Relaxed structures: Mg2SnSe4

Biaxial strain was applied to Mg2SnSe4 in the (001) plane. Positive strain is tensile. The atoms and the rest of the lattice relaxed, so that the only stress is the imposed one.

Mg2SnSe4 (Fd-3m), relaxed in LDA (VASP):
{"group": "Fd-3m", "origin": 2, "cell": {"a": 11.024}, "sites": [["Mg", "16d", 0, 0, 0.5], ["Se", "32e", 0.0092, 0.0092, 0.7408], ["Sn", "8a", 0.125, 0.125, 0.125]]}

Mg2SnSe4 (Fd-3m), relaxed in MS0 (VASP):
{"group": "Fd-3m", "origin": 2, "cell": {"a": 11.17}, "sites": [["Mg", "16d", 0, 0, 0.5], ["Se", "32e", 0.0086, 0.0086, 0.7414], ["Sn", "8a", 0.125, 0.125, 0.125]]}

Mg2SnSe4 (Fd-3m), relaxed in HSE06 (VASP):
{"group": "Fd-3m", "origin": 2, "cell": {"a": 11.127}, "sites": [["Mg", "16d", 0, 0, 0.5], ["Se", "32e", 0.0079, 0.0079, 0.7421], ["Sn", "8a", 0.125, 0.125, 0.125]]}

Mg2SnSe4 (Fd-3m), -0.8% biaxial strain in the (001) plane, relaxed in r2SCAN (VASP):
{"group": "I4_1/amd", "origin": 2, "cell": {"a": 7.818, "c": 11.255}, "sites": [["Mg", "8c", 0, 0, 0], ["Se", "16h", 0, 0.0145, 0.7597], ["Sn", "4b", 0, 0.25, 0.375]]}

Mg2SnSe4 (Fd-3m), -0.8% biaxial strain in the (001) plane, relaxed in PBEsol (Quantum ESPRESSO):
{"group": "I4_1/amd", "origin": 2, "cell": {"a": 7.798, "c": 11.238}, "sites": [["Mg", "8c", 0, 0, 0], ["Se", "16h", 0, 0.0156, 0.7609], ["Sn", "4b", 0, 0.25, 0.375]]}

Mg2SnSe4 (Fd-3m), -0.8% biaxial strain in the (001) plane, relaxed in MS0 (VASP):
{"group": "I4_1/amd", "origin": 2, "cell": {"a": 7.836, "c": 11.274}, "sites": [["Mg", "8c", 0, 0, 0], ["Se", "16h", 0, 0.0156, 0.7601], ["Sn", "4b", 0, 0.25, 0.375]]}

Mg2SnSe4 (Fd-3m), -0.8% biaxial strain in the (001) plane, relaxed in HSE06 (VASP):
{"group": "I4_1/amd", "origin": 2, "cell": {"a": 7.806, "c": 11.235}, "sites": [["Mg", "8c", 0, 0, 0], ["Se", "16h", 0, 0.0144, 0.7594], ["Sn", "4b", 0, 0.25, 0.375]]}

Mg2SnSe4 (Fd-3m), +0.8% biaxial strain in the (001) plane, relaxed in r2SCAN (VASP):
{"group": "I4_1/amd", "origin": 2, "cell": {"a": 7.944, "c": 11.035}, "sites": [["Mg", "8c", 0, 0, 0], ["Se", "16h", 0, 0.0177, 0.7564], ["Sn", "4b", 0, 0.25, 0.375]]}

Mg2SnSe4 (Fd-3m), +0.8% biaxial strain in the (001) plane, relaxed in PBEsol (Quantum ESPRESSO):
{"group": "I4_1/amd", "origin": 2, "cell": {"a": 7.924, "c": 10.998}, "sites": [["Mg", "8c", 0, 0, 0], ["Se", "16h", 0, 0.0196, 0.7567], ["Sn", "4b", 0, 0.25, 0.375]]}

Mg2SnSe4 (Fd-3m), +0.8% biaxial strain in the (001) plane, relaxed in MS0 (VASP):
{"group": "I4_1/amd", "origin": 2, "cell": {"a": 7.962, "c": 11.065}, "sites": [["Mg", "8c", 0, 0, 0], ["Se", "16h", 0, 0.0187, 0.757], ["Sn", "4b", 0, 0.25, 0.375]]}

Mg2SnSe4 (Fd-3m), +0.8% biaxial strain in the (001) plane, relaxed in HSE06 (VASP):
{"group": "I4_1/amd", "origin": 2, "cell": {"a": 7.932, "c": 11.023}, "sites": [["Mg", "8c", 0, 0, 0], ["Se", "16h", 0, 0.0169, 0.7565], ["Sn", "4b", 0, 0.25, 0.375]]}

Mg2SnSe4 (Fd-3m), +1.6% biaxial strain in the (001) plane, relaxed in r2SCAN (VASP):
{"group": "I4_1/amd", "origin": 2, "cell": {"a": 8.007, "c": 10.925}, "sites": [["Mg", "8c", 0, 0, 0], ["Se", "16h", 0, 0.0191, 0.7547], ["Sn", "4b", 0, 0.25, 0.375]]}

Mg2SnSe4 (Fd-3m), +1.6% biaxial strain in the (001) plane, relaxed in PBEsol (Quantum ESPRESSO):
{"group": "I4_1/amd", "origin": 2, "cell": {"a": 7.987, "c": 10.878}, "sites": [["Mg", "8c", 0, 0, 0], ["Se", "16h", 0, 0.0214, 0.7546], ["Sn", "4b", 0, 0.25, 0.375]]}

Mg2SnSe4 (Fd-3m), +1.6% biaxial strain in the (001) plane, relaxed in LDA (VASP):
{"group": "I4_1/amd", "origin": 2, "cell": {"a": 7.92, "c": 10.783}, "sites": [["Mg", "8c", 0, 0, 0], ["Se", "16h", 0, 0.0222, 0.7549], ["Sn", "4b", 0, 0.25, 0.375]]}

Mg2SnSe4 (Fd-3m), +1.6% biaxial strain in the (001) plane, relaxed in MS0 (VASP):
{"group": "I4_1/amd", "origin": 2, "cell": {"a": 8.025, "c": 10.956}, "sites": [["Mg", "8c", 0, 0, 0], ["Se", "16h", 0, 0.0201, 0.7553], ["Sn", "4b", 0, 0.25, 0.375]]}

Mg2SnSe4 (Fd-3m), +1.6% biaxial strain in the (001) plane, relaxed in HSE06 (VASP):
{"group": "I4_1/amd", "origin": 2, "cell": {"a": 7.994, "c": 10.917}, "sites": [["Mg", "8c", 0, 0, 0], ["Se", "16h", 0, 0.0181, 0.7549], ["Sn", "4b", 0, 0.25, 0.375]]}

Mg2SnSe4 (Fd-3m), +1.6% biaxial strain in the (001) plane, other dimensions held, relaxed in r2SCAN (VASP):
{"group": "I4_1/amd", "origin": 2, "cell": {"a": 8.007, "c": 11.145}, "sites": [["Mg", "8c", 0, 0, 0], ["Se", "16h", 0, 0.0172, 0.7566], ["Sn", "4b", 0, 0.25, 0.375]]}

Mg2SnSe4 (Fd-3m), +1.6% biaxial strain in the (001) plane, other dimensions held, relaxed in PBEsol (Quantum ESPRESSO):
{"group": "I4_1/amd", "origin": 2, "cell": {"a": 7.987, "c": 11.118}, "sites": [["Mg", "8c", 0, 0, 0], ["Se", "16h", 0, 0.0189, 0.7571], ["Sn", "4b", 0, 0.25, 0.375]]}

Mg2SnSe4 (Fd-3m), +1.6% biaxial strain in the (001) plane, other dimensions held, relaxed in MS0 (VASP):
{"group": "I4_1/amd", "origin": 2, "cell": {"a": 8.025, "c": 11.171}, "sites": [["Mg", "8c", 0, 0, 0], ["Se", "16h", 0, 0.0182, 0.7572], ["Sn", "4b", 0, 0.25, 0.375]]}

Mg2SnSe4 (Fd-3m), +1.6% biaxial strain in the (001) plane, other dimensions held, relaxed in HSE06 (VASP) (doubtful: the k-mesh, or the interpolation on it, may be too coarse):
{"group": "I4_1/amd", "origin": 2, "cell": {"a": 7.994, "c": 11.128}, "sites": [["Mg", "8c", 0, 0, 0], ["Se", "16h", 0, 0.0159, 0.7563], ["Sn", "4b", 0, 0.25, 0.375]]}
